Relaxed structures: AlB3N4

In AlB3N4, every Al atom was replaced by Sc, In or Sb. Each began in the structure of AlB3N4, and the atoms and the lattice relaxed within its symmetry.

ScB3N4 (Pmm2), unstable to distortion according to a learned potential, relaxed in PBE+D3(BJ) (VASP):
{"group": "Pmm2", "cell": {"a": 2.634, "b": 5.453, "c": 5.572}, "sites": [["B", "1a", 0, 0, 0.4741], ["B", "1b", 0, 0.5, 0.1633], ["B", "1c", 0.5, 0, 0.0883], ["N", "1a", 0, 0, 0.175], ["N", "1b", 0, 0.5, 0.9046], ["N", "1c", 0.5, 0, 0.5848], ["N", "1d", 0.5, 0.5, 0.285], ["Sc", "1d", 0.5, 0.5, 0.6582]]}

InB3N4 (Pmm2), unstable to distortion according to a learned potential, relaxed in PBE+D3(BJ) (VASP):
{"group": "Pmm2", "cell": {"a": 2.654, "b": 6.088, "c": 5.53}, "sites": [["B", "1a", 0, 0, 0.487], ["B", "1b", 0, 0.5, 0.1615], ["B", "1c", 0.5, 0, 0.0853], ["In", "1d", 0.5, 0.5, 0.6463], ["N", "1a", 0, 0, 0.1698], ["N", "1b", 0, 0.5, 0.9113], ["N", "1c", 0.5, 0, 0.5887], ["N", "1d", 0.5, 0.5, 0.2833]]}

SbB3N4 (Pmm2), held on the lattice of AlB3N4, relaxed in PBE+D3(BJ) (VASP):
{"group": "Pmm2", "cell": {"a": 2.64, "b": 6.383, "c": 4.706}, "sites": [["B", "1a", 0, 0, 0.5697], ["B", "1b", 0, 0.5, 0.1132], ["B", "1c", 0.5, 0, 0.0698], ["N", "1a", 0, 0, 0.2369], ["N", "1b", 0, 0.5, 0.8411], ["N", "1c", 0.5, 0, 0.7413], ["N", "1d", 0.5, 0.5, 0.1866], ["Sb", "1d", 0.5, 0.5, 0.5746]]}
